Relaxed structures: Co5Pd3

A uniaxial stress strained Co5Pd3 along [0001]. Positive strain is tensile. The atoms and the rest of the lattice relaxed, so that the only stress is the imposed one.

Co5Pd3 (P-6m2), -0.5% uniaxial strain along [0001], spin-polarized, relaxed in PBE (VASP):
{"group": "P-6m2", "cell": {"a": 2.643, "c": 16.796}, "sites": [["Co", "1f", "2/3", "1/3", 0.5], ["Co", "2g", 0, 0, 0.3837], ["Co", "2h", "1/3", "2/3", 0.2695], ["Pd", "1e", "2/3", "1/3", 0], ["Pd", "2g", 0, 0, 0.1432]]}

Co5Pd3 (P-6m2), +0.5% uniaxial strain along [0001], spin-polarized, relaxed in PBE (VASP):
{"group": "P-6m2", "cell": {"a": 2.636, "c": 16.965}, "sites": [["Co", "1f", "2/3", "1/3", 0.5], ["Co", "2g", 0, 0, 0.3837], ["Co", "2h", "1/3", "2/3", 0.2697], ["Pd", "1e", "2/3", "1/3", 0], ["Pd", "2g", 0, 0, 0.1434]]}

Co5Pd3 (P-6m2), +1% uniaxial strain along [0001], spin-polarized, relaxed in PBE (VASP):
{"group": "P-6m2", "cell": {"a": 2.633, "c": 17.049}, "sites": [["Co", "1f", "2/3", "1/3", 0.5], ["Co", "2g", 0, 0, 0.3838], ["Co", "2h", "1/3", "2/3", 0.2698], ["Pd", "1e", "2/3", "1/3", 0], ["Pd", "2g", 0, 0, 0.1436]]}

Co5Pd3 (P-6m2), +1% uniaxial strain along [0001], other dimensions held, spin-polarized, relaxed in PBE (VASP):
{"group": "P-6m2", "cell": {"a": 2.639, "c": 17.049}, "sites": [["Co", "1f", "2/3", "1/3", 0.5], ["Co", "2g", 0, 0, 0.3838], ["Co", "2h", "1/3", "2/3", 0.2698], ["Pd", "1e", "2/3", "1/3", 0], ["Pd", "2g", 0, 0, 0.1436]]}
